Relaxed structures: InN

Biaxial strain was applied to InN in the (001) plane. Positive strain is tensile. The atoms and the rest of the lattice relaxed, so that the only stress is the imposed one.

InN (Fm-3m), +0.8% biaxial strain in the (001) plane, relaxed in PBEsol (Quantum ESPRESSO):
{"group": "I4/mmm", "cell": {"a": 3.307, "c": 4.608}, "sites": [["In", "2a", 0, 0, 0], ["N", "2b", 0, 0, 0.5]]}

InN (Fm-3m), +1.6% biaxial strain in the (001) plane, relaxed in PBEsol (Quantum ESPRESSO):
{"group": "I4/mmm", "cell": {"a": 3.334, "c": 4.578}, "sites": [["In", "2a", 0, 0, 0], ["N", "2b", 0, 0, 0.5]]}

InN (Fm-3m), +2.4% biaxial strain in the (001) plane, relaxed in PBEsol (Quantum ESPRESSO):
{"group": "I4/mmm", "cell": {"a": 3.36, "c": 4.548}, "sites": [["In", "2a", 0, 0, 0], ["N", "2b", 0, 0, 0.5]]}

InN (Fm-3m), +2.4% biaxial strain in the (001) plane, other dimensions held, relaxed in PBEsol (Quantum ESPRESSO):
{"group": "I4/mmm", "cell": {"a": 3.36, "c": 4.64}, "sites": [["In", "2a", 0, 0, 0], ["N", "2b", 0, 0, 0.5]]}
